Relaxed structures: GaAl2N3

One point defect at a time was put into GaAl2N3: N vacancy (site 1 of 4); Ga-on-Al antisite (site 1 of 2); Ga-on-Al antisite (site 2 of 2). The perfect cell has 48 atoms. Its lattice was held, and the atoms relaxed.

GaAl2N3 (C2/m), relaxed in HSE06:
{"group": "C2/m", "cell": {"a": 12.613, "b": 2.894, "c": 5.794, "beta": 103.27}, "sites": [["Al", "4i", 0.0004, 0, 0.2526], ["Al", "4i", 0.1659, 0.5, 0.5817], ["Ga", "4i", 0.1666, 0.5, 0.0846], ["N", "2b", 0, 0.5, 0], ["N", "2d", 0, 0.5, 0.5], ["N", "4i", 0.1644, 0, 0.8241], ["N", "4i", 0.1661, 0, 0.341]]}

GaAl2N3 (C2/m), relaxed in PBEsol:
{"group": "C2/m", "cell": {"a": 12.652, "b": 2.904, "c": 5.813, "beta": 103.28}, "sites": [["Al", "4i", 0.0006, 0, 0.2524], ["Al", "4i", 0.166, 0.5, 0.5819], ["Ga", "4i", 0.1668, 0.5, 0.0845], ["N", "2b", 0, 0.5, 0], ["N", "2d", 0, 0.5, 0.5], ["N", "4i", 0.1644, 0, 0.824], ["N", "4i", 0.1662, 0, 0.3411]]}

A neutral N vacancy (site 1 of 4) in GaAl2N3 (C2/m), 48-atom cell, spin-polarized, relaxed in HSE06:
47
Lattice="-6.3063 4.3414 0.0015 -4.9773 -1.4471 -5.6377 -1.329 -5.7885 5.6393" pbc="T T T"
Ga -9.331 1.536 -5.027
Al -5.381 -1.454 -4.265
N -9.657 -0.076 -3.675
Al -7.633 -0.007 -3.282
N -5.621 -2.889 -2.849
N -5.607 -0.017 -2.847
Al -9.972 1.365 -2.351
Al -9.972 -1.464 -2.331
Al -3.657 0.075 -2.349
N -7.958 1.444 -1.964
N -7.927 -1.45 -1.924
Al -5.975 -4.358 -1.411
Al -5.955 -1.453 -1.444
Al -5.963 1.461 -1.403
N -3.975 -1.453 -1.091
N -10.299 -2.896 -1
N -10.309 -0.018 -0.96
N -4.002 1.459 -0.961
Ga -8.289 -2.888 -0.477
Ga -2.019 -1.455 -0.512
Ga -8.299 -0.022 -0.471
N -6.354 -5.806 -0.018
N -6.286 -2.895 -0.012
N -6.297 0.009 -0.023
N -6.353 2.899 -0.02
Ga -4.316 -2.916 0.485
Ga -4.322 0.024 0.487
Ga -10.642 -1.512 0.59
N -8.581 -4.33 1.006
N -2.309 -2.898 0.98
N -8.555 -1.446 0.996
N -2.331 -0.003 0.985
Al -6.618 -4.34 1.424
Al -6.609 -1.44 1.417
Al -6.645 1.44 1.421
N -4.662 -1.444 1.9
N -4.674 -4.263 1.966
Al -2.662 -1.451 2.349
Al -2.645 -4.334 2.357
Al -8.856 -2.89 2.358
N -6.96 -2.892 2.836
N -6.979 -0.001 2.824
Al -4.992 -2.873 3.308
N -3.003 -5.804 3.666
N -2.957 -2.88 3.713
Al -7.302 -1.44 4.219
Ga -3.35 -4.311 5.164

A neutral N vacancy (site 1 of 4) in GaAl2N3 (C2/m), 48-atom cell, spin-polarized, relaxed in PBEsol (doubtful):
47
Lattice="-6.3261 4.3565 0.002 -4.9925 -1.4522 -5.6554 -1.3336 -5.8087 5.6574" pbc="T T T"
Ga -9.349 1.548 -5.065
Al -5.401 -1.457 -4.279
N -9.688 -0.042 -3.687
Al -7.658 -0.005 -3.293
N -5.633 -2.894 -2.857
N -5.623 -0.017 -2.853
Al -10.001 -1.463 -2.34
Al -3.672 0.069 -2.334
Al -10.006 1.378 -2.337
N -7.985 1.451 -1.972
N -7.953 -1.453 -1.934
Al -5.995 -4.373 -1.415
Al -5.98 -1.457 -1.443
Al -5.986 1.466 -1.405
N -3.992 -1.458 -1.088
N -10.329 -2.905 -1.019
N -10.347 -0.016 -0.967
N -4.02 1.465 -0.966
Ga -8.315 -2.901 -0.482
Ga -2.028 -1.459 -0.506
Ga -8.328 -0.022 -0.47
N -6.363 -5.831 -0.009
N -6.307 -2.906 -0.01
N -6.319 0.009 -0.02
N -6.37 2.913 -0.014
Ga -4.327 -2.929 0.488
Ga -4.334 0.029 0.491
Ga -10.667 -1.524 0.571
N -8.607 -4.347 1.01
N -2.316 -2.909 0.988
N -8.595 -1.458 1.002
N -2.342 -0.002 0.997
Al -6.635 -4.36 1.427
Al -6.629 -1.446 1.421
Al -6.664 1.449 1.425
N -4.679 -1.45 1.905
N -4.687 -4.312 1.972
Al -2.654 -4.351 2.364
Al -8.881 -2.904 2.368
Al -2.671 -1.454 2.355
N -6.979 -2.905 2.844
N -7 -0.001 2.831
Al -5.005 -2.889 3.318
N -3.012 -5.825 3.677
N -2.962 -2.89 3.719
Al -7.329 -1.446 4.231
Ga -3.362 -4.327 5.182

A neutral N vacancy (site 1 of 4) in GaAl2N3 (C2/m), 48-atom cell, spin-polarized, relaxed in r2SCAN:
47
Lattice="-6.3177 4.3499 0.0018 -4.9861 -1.45 -5.6483 -1.3316 -5.7999 5.65" pbc="T T T"
Ga -9.347 1.549 -5.031
Al -5.392 -1.456 -4.275
N -9.674 -0.073 -3.681
Al -7.647 -0.007 -3.287
N -5.63 -2.894 -2.855
N -5.617 -0.017 -2.853
Al -3.664 0.074 -2.351
Al -9.99 1.368 -2.352
Al -9.99 -1.465 -2.334
N -7.971 1.447 -1.968
N -7.94 -1.453 -1.929
Al -5.986 -4.368 -1.412
Al -5.965 -1.456 -1.447
Al -5.973 1.465 -1.403
N -3.983 -1.457 -1.094
N -10.317 -2.902 -1.007
N -10.328 -0.017 -0.964
N -4.009 1.46 -0.965
Ga -8.304 -2.894 -0.479
Ga -2.025 -1.458 -0.513
Ga -8.316 -0.023 -0.471
N -6.367 -5.817 -0.019
N -6.297 -2.901 -0.011
N -6.309 0.009 -0.022
N -6.365 2.906 -0.02
Ga -4.323 -2.924 0.486
Ga -4.329 0.027 0.489
Ga -10.661 -1.523 0.595
N -8.595 -4.339 1.009
N -2.314 -2.904 0.983
N -8.571 -1.45 0.998
N -2.336 -0.002 0.989
Al -6.629 -4.349 1.427
Al -6.62 -1.443 1.419
Al -6.656 1.444 1.424
N -4.671 -1.447 1.904
N -4.682 -4.274 1.971
Al -2.65 -4.343 2.361
Al -8.871 -2.897 2.363
Al -2.668 -1.453 2.353
N -6.972 -2.898 2.842
N -6.992 -0.001 2.829
Al -5.001 -2.881 3.315
N -3.008 -5.816 3.67
N -2.961 -2.885 3.718
Al -7.316 -1.443 4.226
Ga -3.36 -4.317 5.175

A neutral Ga-on-Al antisite (site 1 of 2) in GaAl2N3 (C2/m), 48-atom cell, relaxed in HSE06:
48
Lattice="-6.3063 4.3414 0.0015 -4.9773 -1.4471 -5.6377 -1.329 -5.7885 5.6393" pbc="T T T"
Ga -9.301 1.444 -5.165
Al -5.319 -1.447 -4.216
N -9.641 0.001 -3.714
N -9.679 2.893 -3.723
Al -7.627 -0.007 -3.277
N -5.647 -2.895 -2.817
N -5.646 0.002 -2.817
Al -9.964 -1.446 -2.356
Al -3.665 0.002 -2.357
Al -9.974 1.443 -2.356
N -7.948 -1.449 -1.924
N -7.956 1.421 -1.897
Al -5.977 -4.341 -1.424
Al -5.976 -1.447 -1.422
Al -5.971 1.444 -1.418
N -10.299 -2.892 -0.985
N -3.998 -1.449 -0.994
N -10.311 0.001 -0.991
N -4 1.446 -0.991
Ga -8.292 -2.892 -0.482
Ga -1.993 -1.449 -0.469
Ga -8.295 -0.001 -0.473
N -6.304 -5.787 -0.001
N -6.306 -2.894 0.003
N -6.299 0 0.004
N -6.312 2.892 -0.003
Ga -4.316 -2.894 0.477
Ga -10.627 -1.444 0.475
Ga -4.314 0 0.477
N -8.609 -4.366 0.97
N -2.308 -2.891 0.996
N -8.607 -1.421 0.971
N -2.309 -0.004 0.997
Al -6.63 -4.344 1.424
Al -6.627 -1.444 1.424
Al -6.638 1.446 1.427
N -4.66 -4.344 1.923
N -4.66 -1.445 1.923
Al -2.648 -4.334 2.359
Ga -8.956 -2.895 2.36
Al -2.649 -1.447 2.36
N -6.935 -2.894 2.828
N -6.971 -0.002 2.821
Al -4.976 -2.894 3.284
N -2.975 -5.764 3.741
N -2.971 -2.891 3.715
Al -7.298 -1.444 4.221
Ga -3.319 -4.341 5.164

A neutral Ga-on-Al antisite (site 2 of 2) in GaAl2N3 (C2/m), 48-atom cell, relaxed in HSE06:
48
Lattice="-6.3063 4.3414 0.0015 -4.9773 -1.4471 -5.6377 -1.329 -5.7885 5.6393" pbc="T T T"
Ga -9.288 1.444 -5.162
Ga -5.306 -1.447 -4.215
N -9.646 0.004 -3.713
N -9.604 2.895 -3.706
Al -7.632 0.003 -3.276
N -5.65 -2.919 -2.795
N -5.647 0.024 -2.795
Al -9.965 -1.447 -2.357
Al -3.653 0.003 -2.354
Al -9.961 1.444 -2.352
N -7.949 -1.447 -1.922
N -7.951 1.446 -1.919
Al -5.975 -4.342 -1.422
Al -5.979 -1.449 -1.416
Al -5.976 1.449 -1.423
N -10.305 -2.894 -0.989
N -4.002 -1.449 -0.996
N -10.297 0 -0.987
N -3.996 1.449 -0.993
Ga -8.295 -2.894 -0.475
Ga -1.994 -1.45 -0.48
Ga -8.293 0 -0.474
N -6.299 -5.763 -0.024
N -6.307 -2.891 0.005
N -6.307 -0.004 0.005
N -6.301 2.869 -0.023
Ga -4.317 -2.894 0.477
Ga -10.616 -1.444 0.477
Ga -4.328 0 0.474
N -8.609 -4.344 0.994
N -2.308 -2.893 0.994
N -8.612 -1.445 0.994
N -2.345 -0.001 0.985
Al -6.636 -4.333 1.425
Al -6.638 -1.447 1.426
Al -6.639 1.439 1.428
N -4.664 -4.344 1.923
N -4.668 -1.449 1.925
Al -2.648 -4.341 2.36
Al -8.945 -2.894 2.363
Al -2.658 -1.451 2.362
N -6.969 -2.891 2.818
N -6.97 -0.003 2.819
Al -4.987 -2.895 3.281
N -2.967 -5.787 3.721
N -2.977 -2.895 3.717
Al -7.302 -1.446 4.209
Ga -3.321 -4.339 5.16
